Hexagonal Ta2InSnS4 from first principles

This crystal was modelled from TaSnS2 (P63/mmc) by making a 2 + 2 superlattice of Sn and Pb (0001) planes, then replacing Pb by In.

PBEsol: plane-wave DFT (VASP), gave the structure
PET-MAD-S 1.6: machine-learned potential, relaxed for itself

Computing times, on virtual CPUs of a shared server
Method | k-points | One run
PBEsol (VASP) | 12×12×1 | 2.5 min on 4 CPUs
PET-MAD-S 1.6 | n/a | under 1 s on 1 CPU
One run is the wall time to compute the 16-atom cell from scratch, at fixed geometry with those k-points, plus any analysis of its bands, orbitals and charges, which differs between methods.

The density of states is a broadened average over interpolated bands, and can be 20% or more from the value at the Fermi level itself. The formation energy's elemental references include the S8 molecule.

The crystal is hexagonal (P-6m2). Its primitive cell in POSCAR format:
Ta2InSnS4
1.0
3.2849 0 0
-1.6424 2.8448 0
0 0 34.9169
S In Sn Ta
8 2 2 4
Direct
0 0 0.1696
0 0 0.6696
0 0 0.4206
0 0 0.9185
0 0 0.0804
0 0 0.5804
0 0 0.3315
0 0 0.8294
0 0 0.9996
0 0 0.2504
0 0 0.5001
0 0 0.7499
0.3333 0.6667 0.3761
0.3333 0.6667 0.8739
0.6667 0.3333 0.125
0.6667 0.3333 0.625

At 0 K, PET-MAD-S 1.6 finds a vibration that is very soft or unstable.

Method | Formation energy (eV/atom) | Volume per atom (Å³) | Density of states within 0.4 eV of E_F (states/eV per atom)
PBEsol | −0.935 | 20.39 | 0.34
PET-MAD-S 1.6 | −1.003 | 21.02 | n/a

It has no band gap in PBEsol.